Relaxed structures: EuAuAs

In EuAuAs, one As atom in 8 was replaced by Si, P or Ge. All runs used one cell of 24 atoms, in which the atoms and the lattice relaxed.

EuAuAs (P63/mmc), spin-polarized, relaxed in PBEsol:
{"group": "P6_3/mmc", "cell": {"a": 4.417, "c": 7.997}, "sites": [["As", "2c", "1/3", "2/3", 0.25], ["Au", "2d", "1/3", "2/3", 0.75], ["Eu", "2a", 0, 0, 0]]}

EuAuAs (P63/mmc), spin-polarized, relaxed in r2SCAN:
{"group": "P6_3/mmc", "cell": {"a": 4.459, "c": 8.245}, "sites": [["As", "2d", "1/3", "2/3", 0.75], ["Au", "2c", "1/3", "2/3", 0.25], ["Eu", "2a", 0, 0, 0]]}

Si substituting for As in EuAuAs (P63/mmc), 1 in 8, spin-polarized, relaxed in PBEsol:
{"group": "P-6m2", "cell": {"a": 8.814, "c": 8.004}, "sites": [["As", "1e", "2/3", "1/3", 0], ["As", "3j", 0.1672, 0.3344, 0], ["As", "3k", 0.0048, 0.5024, 0.5], ["Au", "1a", 0, 0, 0], ["Au", "1f", "2/3", "1/3", 0.5], ["Au", "3j", 0.0004, 0.5002, 0], ["Au", "3k", 0.1585, 0.317, 0.5], ["Eu", "2h", "1/3", "2/3", 0.254], ["Eu", "6n", 0.3335, 0.1668, 0.2511], ["Si", "1b", 0, 0, 0.5]]}

Si substituting for As in EuAuAs (P63/mmc), 1 in 8, spin-polarized, relaxed in r2SCAN:
{"group": "P-6m2", "cell": {"a": 8.892, "c": 8.252}, "sites": [["As", "1e", "2/3", "1/3", 0], ["As", "3j", 0.1672, 0.3344, 0], ["As", "3k", 0.0048, 0.5024, 0.5], ["Au", "1a", 0, 0, 0], ["Au", "1f", "2/3", "1/3", 0.5], ["Au", "3j", 0.0005, 0.5002, 0], ["Au", "3k", 0.1574, 0.3148, 0.5], ["Eu", "2h", "1/3", "2/3", 0.254], ["Eu", "6n", 0.3334, 0.1667, 0.251], ["Si", "1b", 0, 0, 0.5]]}

P substituting for As in EuAuAs (P63/mmc), 1 in 8, spin-polarized, relaxed in PBEsol:
{"group": "P-6m2", "cell": {"a": 8.791, "c": 8.018}, "sites": [["As", "1f", "2/3", "1/3", 0.5], ["As", "3j", 0.0028, 0.5014, 0], ["As", "3k", 0.1668, 0.3335, 0.5], ["Au", "1b", 0, 0, 0.5], ["Au", "1e", "2/3", "1/3", 0], ["Au", "3j", 0.1606, 0.3213, 0], ["Au", "3k", 0.0001, 0.5, 0.5], ["Eu", "2h", "1/3", "2/3", 0.2477], ["Eu", "6n", 0.3324, 0.1662, 0.2494], ["P", "1a", 0, 0, 0]]}

P substituting for As in EuAuAs (P63/mmc), 1 in 8, spin-polarized, relaxed in r2SCAN:
{"group": "P-6m2", "cell": {"a": 8.876, "c": 8.254}, "sites": [["As", "1e", "2/3", "1/3", 0], ["As", "3j", 0.1667, 0.3335, 0], ["As", "3k", 0.0028, 0.5014, 0.5], ["Au", "1a", 0, 0, 0], ["Au", "1f", "2/3", "1/3", 0.5], ["Au", "3j", 0.0001, 0.5001, 0], ["Au", "3k", 0.1602, 0.3203, 0.5], ["Eu", "2h", "1/3", "2/3", 0.2523], ["Eu", "6n", 0.3328, 0.1664, 0.2505], ["P", "1b", 0, 0, 0.5]]}

Ge substituting for As in EuAuAs (P63/mmc), 1 in 8, spin-polarized, relaxed in PBEsol:
{"group": "P-6m2", "cell": {"a": 8.842, "c": 7.984}, "sites": [["As", "1a", 0, 0, 0], ["As", "3j", 0.5005, 0.001, 0], ["As", "3k", 0.3358, 0.1679, 0.5], ["Au", "1b", 0, 0, 0.5], ["Au", "1c", "1/3", "2/3", 0], ["Au", "3j", 0.3335, 0.1667, 0], ["Au", "3k", 0.0067, 0.5033, 0.5], ["Eu", "2i", "2/3", "1/3", 0.2526], ["Eu", "6n", 0.1668, 0.3336, 0.2512], ["Ge", "1d", "1/3", "2/3", 0.5]]}

Ge substituting for As in EuAuAs (P63/mmc), 1 in 8, spin-polarized, relaxed in r2SCAN:
{"group": "P-6m2", "cell": {"a": 8.915, "c": 8.239}, "sites": [["As", "1f", "2/3", "1/3", 0.5], ["As", "3j", 0.0026, 0.5013, 0], ["As", "3k", 0.1672, 0.3344, 0.5], ["Au", "1b", 0, 0, 0.5], ["Au", "1e", "2/3", "1/3", 0], ["Au", "3j", 0.1626, 0.3252, 0], ["Au", "3k", 0.0001, 0.5, 0.5], ["Eu", "2h", "1/3", "2/3", 0.2474], ["Eu", "6n", 0.3326, 0.1663, 0.2489], ["Ge", "1a", 0, 0, 0]]}
